WMoRuCu (Pmm2)

WMoRuCu was modelled from WMoRuNi (Pmm2; itself made from MoIr by substitution) by replacing Ni by Cu.

How was it computed?
Structure relaxed by r2SCAN in the program VASP. Relaxed separately: the machine-learned potential PET-OMat-S and AM05 (VASP).

Computing times, on virtual CPUs of a shared Intel Xeon server
Method | k-points | One run
r2SCAN (VASP) | 14×9×8 | not given
r2SCAN (GPAW) | 14×9×8 | 3 min on 8 CPUs
AM05 (VASP) | 14×9×8 | not given
revTPSS (VASP) | 14×9×8 | not given
PET-OMat-S | n/a | under 1 s on 1 CPU
One run is the wall time to compute the 4-atom cell from scratch, at fixed geometry with those k-points, plus any analysis of its bands, orbitals and charges, which differs between methods.

The Fermi velocity is from interpolated bands, which at times puts it 10 to 20% too low. The density of states is a broadened average over interpolated bands, and can be 20% or more from the value at the Fermi level itself.

Where are the atoms?
data_WMoRuCu
_symmetry_space_group_name_H-M 'Pmm2'
_symmetry_Int_Tables_number 25
_cell_length_a 2.759
_cell_length_b 4.349
_cell_length_c 4.742
_cell_angle_alpha 90
_cell_angle_beta 90
_cell_angle_gamma 90
loop_
_atom_site_label
_atom_site_fract_x
_atom_site_fract_y
_atom_site_fract_z
Cu1 0.5 0 0.6689
Mo1 0 0.5 0.8217
Ru1 0.5 0.5 0.3419
W1 0 0 0.1675

What does the calculation predict?
Property | Method and value
Formation energy (eV/atom) | r2SCAN gives 0.186, PET-OMat-S gives 0.170, AM05 gives 0.167
Volume per atom (Å³) | r2SCAN gives 14.23, PET-OMat-S gives 14.43, AM05 gives 13.91
Density of states at E_F (states/eV per atom) | r2SCAN gives 0.71, AM05 gives 0.75
Mean Fermi velocity (10⁵ m/s) | r2SCAN gives 4.2, AM05 gives 3.9

It has no band gap in r2SCAN, and the states at the Fermi level are mainly Mo d, Ru d and W d.

What is known of its stability?
At 0 K, PET-OMat-S finds it unstable against strain. In r2SCAN it is unstable against its elements.